Orthorhombic AgPS3 from first principles

AgPS3 was built from TlPS3 (Immm) by replacing Tl by Ag.

HSE06: hybrid DFT (VASP), gave the structure
r2SCAN: meta-GGA DFT (VASP), relaxed for itself
PET-OMat-S: machine-learned potential, relaxed for itself
revPBE0: hybrid DFT (VASP), at the HSE06 geometry

Computing times, on virtual CPUs of a shared AMD EPYC server
Method | k-points | One run
HSE06 (VASP) | 3×3×3 | 4 min on 16 CPUs
r2SCAN (VASP) | 5×5×5 | 5.5 min on 1 CPU
revPBE0 (VASP) | 3×3×3 | 3.2 min on 12 CPUs
PET-OMat-S | n/a | under 1 s on 1 CPU
One run is the wall time to compute the 10-atom cell from scratch, at fixed geometry with those k-points, plus any analysis of its bands, orbitals and charges, which differs between methods. Semilocal runs correct the energies, forces and stresses of HSE06 (VASP) for a coarse k-mesh, and a single run's time leaves them out.

A machine-learned potential finds that this structure, once disturbed, distorts and gains at least 118 meV per atom. The formation energy's elemental references include orthorhombic P and the S8 molecule. Optical values are for the mean permittivity over polarisations, from direct transitions, broadened by 0.1 eV or more, and lack excitons, local fields and phonons. They have a k-mesh of their own (8×8×8), which can leave them a few per cent off. For revPBE0 they come from the transitions of r2SCAN, all moved by the difference between the direct gaps, which can jump by a few tenths of an eV where that gap changes its k-point or its bands. For HSE06 they come from its own bands, often on a coarser mesh. The onset of absorption is not the band gap. In tests on known crystals, it was typically 23% too low in PBEsol and 8% too low in r2SCAN, but 9% too high with the hybrid HSE06. In tests on transparent crystals, the index at 589 nm was typically 11% too high in PBEsol and 6% too high in r2SCAN, and 3 or 4% off with the hybrid HSE06. In tests on known crystals, the index and extinction at 193 nm were typically 0.1 off, and at times 0.6. A method whose gap is too narrow can find absorption in a crystal that is really transparent at that wavelength. revPBE0 is a global hybrid on revPBE. revPBE0 typically makes a semiconductor's gap 0.6 eV too wide. The HSE06 k-mesh is coarse, which can put its gap about 0.05 eV off.

The crystal is orthorhombic, Immm (No. 71), with a = 7.176 Å, b = 8.524 Å, c = 8.833 Å. Its sites are P 4i (0, 0, 0.336); S 4h (0, 0.180, 1/2), 8m (0.230, 0, 0.213); Ag 4g (0, 0.162, 0). P has 4 S at 1.98 to 2.11 Å.

Property | HSE06 | r2SCAN | PET-OMat-S | revPBE0
Band gap (eV) | 2.26 | 1.20 | n/a | 3.11
Formation energy (eV/atom) | −0.105 | −0.100 | −0.035 | n/a
Volume per atom (Å³) | 27.01 | 24.47 | 28.03 | n/a
Onset of strong absorption (10 per μm), in eV | 4.04 | 3.02 | n/a | 4.40
Reflectance at 589 nm (%) | 13.6 | 19.7 | n/a | 13.7
Refractive index at 589 nm | 2.17 | 2.59 | n/a | 2.18
Extinction coefficient at 193 nm | 0.87 | 1.12 | n/a | 0.87

In HSE06 the gap is indirect; the conduction edge is mainly Ag s. rMS-RPBEl in the program VASP has no result, as it relaxes the crystal to another structure.

A sample of this composition has been made, with a cell that fits C2/m (quoted by Materials Cloud (n.d.)).

At 0 K, PBEsol in the program VASP finds it unstable, with imaginary vibration at the zone centre (down to 121i cm⁻¹).